Orthorhombic SiPBr from first principles

This crystal was derived from SiPI (Ima2; itself made from SiS2 by substitution) by replacing I by Br.

PBE+D3(BJ): plane-wave DFT (VASP), gave the structure
G0W0@PBE: many-body GW (VASP), at the PBE+D3(BJ) geometry
PET-MAD-S 1.6+D3(BJ): machine-learned potential, relaxed for itself

Computing times, on virtual CPUs of a shared server
Method | k-points | One run
PBE+D3(BJ) (VASP) | 6×6×6 | not given
r2SCAN+D3(BJ) (GPAW) | 6×6×6 | 2.6 min on 4 CPUs
HSE06 (PySCF) | 4×4×4 | not given
G0W0@PBE (VASP) | 3×3×3 | not given
PET-MAD-S 1.6+D3(BJ) | n/a | under 1 s on 1 CPU
One run is the wall time to compute the 6-atom cell from scratch, at fixed geometry with those k-points, plus any analysis of its bands, orbitals and charges, which differs between methods.

The G0W0@PBE k-mesh misses a band edge, which was reached by a step of 0.27 eV along the PBE+D3(BJ) bands. The formation energy's elemental references include the Br2 molecule and orthorhombic P.

Property | Method and value
Band gap (eV) | PBE+D3(BJ) gives 0.95, G0W0@PBE gives 1.99
Formation energy (eV/atom) | PBE+D3(BJ) gives −0.084, PET-MAD-S 1.6+D3(BJ) gives −0.135
Volume per atom (Å³) | PBE+D3(BJ) gives 26.21, PET-MAD-S 1.6+D3(BJ) gives 27.62
Bulk modulus (GPa) | PET-MAD-S 1.6+D3(BJ) gives 15
Harmonic-mean electron mass (m_e) | PBE+D3(BJ) gives 0.503

In PBE+D3(BJ) the gap is indirect; the valence edge is mainly P p.

At 0 K, PBE+D3(BJ) finds almost no stiffness against one strain.

data_SiPBr
_symmetry_space_group_name_H-M 'Ima2'
_symmetry_Int_Tables_number 46
_cell_length_a 5.734
_cell_length_b 4.908
_cell_length_c 11.176
_cell_angle_alpha 90
_cell_angle_beta 90
_cell_angle_gamma 90
loop_
_atom_site_label
_atom_site_fract_x
_atom_site_fract_y
_atom_site_fract_z
Si1 0 0 0.7314
P1 0.25 0.2534 0.1375
Br1 0.25 0.732 0.3811